Sn2SiHfO8 (Pmmm)

Sn2SiHfO8 was built from Sn3GeO8 (P2/m; itself made from SnO2 by substitution) by replacing Ge by Hf, then replacing 33.3% of the Sn by Si in an ordered pattern.

PBEsol: plane-wave DFT (GPAW), gave the structure
PBE0@PBE: hybrid DFT (GPAW), at the PBEsol geometry
MACE-MPA-0: machine-learned potential, relaxed for itself

Computing times, on virtual CPUs of a shared server
Method | k-points | One run
PBEsol (GPAW) | 9×4×4 | 5.4 min on 2 CPUs
revTPSS (VASP) | 9×4×4 | not given
PBE0@PBE (GPAW) | 5×2×2 | 2.8 min on 4 CPUs
MACE-MPA-0 | n/a | under 1 s on 1 CPU
One run is the wall time to compute the 12-atom cell from scratch, at fixed geometry with those k-points, plus any analysis of its bands, orbitals and charges, which differs between methods.

A machine-learned potential finds that this structure, once disturbed, distorts and gains at least 9 meV per atom.

data_Sn2SiHfO8
_symmetry_space_group_name_H-M 'Pmmm'
_symmetry_Int_Tables_number 47
_cell_length_a 3.087
_cell_length_b 6.588
_cell_length_c 6.66
_cell_angle_alpha 90
_cell_angle_beta 90
_cell_angle_gamma 90
loop_
_atom_site_label
_atom_site_fract_x
_atom_site_fract_y
_atom_site_fract_z
O1 0 0 0.3248
O2 0.5 0.2835 0.5
O3 0 0.5 0.1992
O4 0.5 0.1936 0
Hf1 0.5 0.5 0
Si1 0.5 0 0.5
Sn1 0 0 0
Sn2 0 0.5 0.5

At 0 K, MACE-MPA-0 finds it unstable, with imaginary vibration in a supercell of 24 atoms (down to 103i cm⁻¹).

Property | Method and value
Band gap (eV) | PBEsol gives 1.62, PBE0@PBE gives 4.24
Formation energy (eV/atom) | PBEsol gives −2.288, MACE-MPA-0 gives −2.385
Volume per atom (Å³) | PBEsol gives 11.29, MACE-MPA-0 gives 11.55
Bulk modulus (GPa) | MACE-MPA-0 gives 201
Harmonic-mean electron mass (m_e) | PBEsol gives 0.284
Harmonic-mean hole mass (m_e) | PBEsol gives 2.00

In PBEsol the gap is direct; the valence edge is mainly O p; the conduction edge is mainly Sn s and O s.